Computed properties of Ti3Ir (Fm-3m)

The starting structure is a calculated one from the Open Quantum Materials Database.

r2SCAN: meta-GGA DFT (our DFT code), gave the structure
HSE06: hybrid DFT (our DFT code), relaxed for itself
PBEsol: plane-wave DFT (our DFT code), relaxed for itself
MACE-MPA-0: machine-learned potential, relaxed for itself

Computing times, on virtual CPUs of a shared AMD EPYC server
Method | k-points | One run
r2SCAN (our DFT code) | 10×10×10 | 22 s on 1 CPU
r2SCAN (GPAW) | 10×10×10 | not given
PBEsol (our DFT code) | 10×10×10 | 16 s on 1 CPU
r2SCAN+SOC (VASP) | 10×10×10 | not given
LAK (VASP) | 10×10×10 | not given
r2SCAN-L (VASP) | 10×10×10 | not given
HSE06 (our DFT code) | 8×8×8 | 39 s on 2 CPUs
HSE12s (our DFT code) | 8×8×8 | 42 s on 2 CPUs
MACE-MPA-0 | n/a | under 1 s on 1 CPU
PBEsol+DMFT (w2dynamics) | 16×16×16 | not given
One run is the wall time to compute the 4-atom cell from scratch, at fixed geometry with those k-points, plus any analysis of its bands, orbitals and charges, which differs between methods. DMFT's k-points and times are for primitive cells, which can have fewer atoms, and one run covers its bands and all the iterations of its loop.

The Fermi velocity is from interpolated bands, which at times puts it 10 to 20% too low. HSE06 tends to make a metal's bands too wide and its moments too large, so a GGA is often nearer to measurement. The density of states is a broadened average over interpolated bands, and can be 20% or more from the value at the Fermi level itself.

The crystal is cubic (Fm-3m). Its primitive cell in POSCAR format:
Ti3Ir
1.0
0 3.1317 3.1317
3.1317 0 3.1317
3.1317 3.1317 0
Ti Ir
3 1
Direct
0 0 0
0.25 0.25 0.25
0.75 0.75 0.75
0.5 0.5 0.5

At 0 K, PBEsol finds no imaginary vibration at the zone centre, though the hybrid HSE12s in our DFT code finds it unstable against strain.

Property | r2SCAN | HSE06 | PBEsol | MACE-MPA-0
Formation energy (eV/atom) | −0.559 | −0.527 | −0.537 | −0.551
Volume per atom (Å³) | 15.36 | 15.24 | 14.99 | 15.45
Bulk modulus (GPa) | n/a | 190 | 184 | 185
Density of states at E_F (states/eV per atom) | 1.48 | 1.18 | 1.48 | n/a
Shear modulus (GPa) | n/a | 42 | 67 | 45
Debye temperature from elasticity (K) | n/a | 292 | 364 | 301
Highest phonon at Γ (cm⁻¹) | n/a | 217 | 233 | 217
Mean Fermi velocity (10⁵ m/s) | 3.1 | 3.6 | 3.2 | n/a

It has no band gap in r2SCAN, and the states at the Fermi level are mainly Ti d. It has none in HSE06 or HSE12s either. Dynamical mean-field theory (PBEsol+DMFT in w2dynamics; U = 3.7 eV and J = 0.57 eV on Ti d) describes the paramagnet at 600 K. Such results depend on U and J. The paramagnet is a Fermi liquid. It has a mass enhancement of 1.4 and no large unscreened d moment.

A sample of this composition has been made, with a cell that fits Pm-3n (quoted by Chen et al., 2019).